Relaxed structures: VPd3

In VPd3, one V atom in 8 was replaced by Ce, Gd or Er. All runs used one cell of 32 atoms, in which the atoms and the lattice relaxed.

VPd3 (Pm-3m), spin-polarized, relaxed in HISS (doubtful):
{"group": "Pm-3m", "cell": {"a": 3.907}, "sites": [["Pd", "3c", 0, 0.5, 0.5], ["V", "1a", 0, 0, 0]]}

VPd3 (Pm-3m), spin-polarized, relaxed in HSE06 (doubtful):
{"group": "Pm-3m", "cell": {"a": 3.9}, "sites": [["Pd", "3c", 0, 0.5, 0.5], ["V", "1a", 0, 0, 0]]}

Ce substituting for V in VPd3 (Pm-3m), 1 in 8, spin-polarized, relaxed in PBEsol:
{"group": "Pm-3m", "cell": {"a": 7.741}, "sites": [["Ce", "1a", 0, 0, 0], ["Pd", "12i", 0, 0.2569, 0.2569], ["Pd", "12j", 0.252, 0.252, 0.5], ["V", "1b", 0.5, 0.5, 0.5], ["V", "3c", 0, 0.5, 0.5], ["V", "3d", 0, 0, 0.5]]}

Ce substituting for V in VPd3 (Pm-3m), 1 in 8, spin-polarized, relaxed in r2SCAN (doubtful):
{"group": "Pm-3m", "cell": {"a": 7.822}, "sites": [["Ce", "1a", 0, 0, 0], ["Pd", "12i", 0, 0.2561, 0.2561], ["Pd", "12j", 0.2511, 0.2511, 0.5], ["V", "1b", 0.5, 0.5, 0.5], ["V", "3c", 0, 0.5, 0.5], ["V", "3d", 0, 0, 0.5]]}

Ce substituting for V in VPd3 (Pm-3m), 1 in 8, spin-polarized, relaxed in HISS (doubtful):
{"group": "Pm-3m", "cell": {"a": 7.891}, "sites": [["Ce", "1a", 0, 0, 0], ["Pd", "12i", 0, 0.2524, 0.2524], ["Pd", "12j", 0.2498, 0.2498, 0.5], ["V", "1b", 0.5, 0.5, 0.5], ["V", "3c", 0, 0.5, 0.5], ["V", "3d", 0, 0, 0.5]]}

Ce substituting for V in VPd3 (Pm-3m), 1 in 8, spin-polarized, relaxed in HSE06 (doubtful):
{"group": "Pm-3m", "cell": {"a": 7.861}, "sites": [["Ce", "1a", 0, 0, 0], ["Pd", "12i", 0, 0.2535, 0.2535], ["Pd", "12j", 0.2504, 0.2504, 0.5], ["V", "1b", 0.5, 0.5, 0.5], ["V", "3c", 0, 0.5, 0.5], ["V", "3d", 0, 0, 0.5]]}
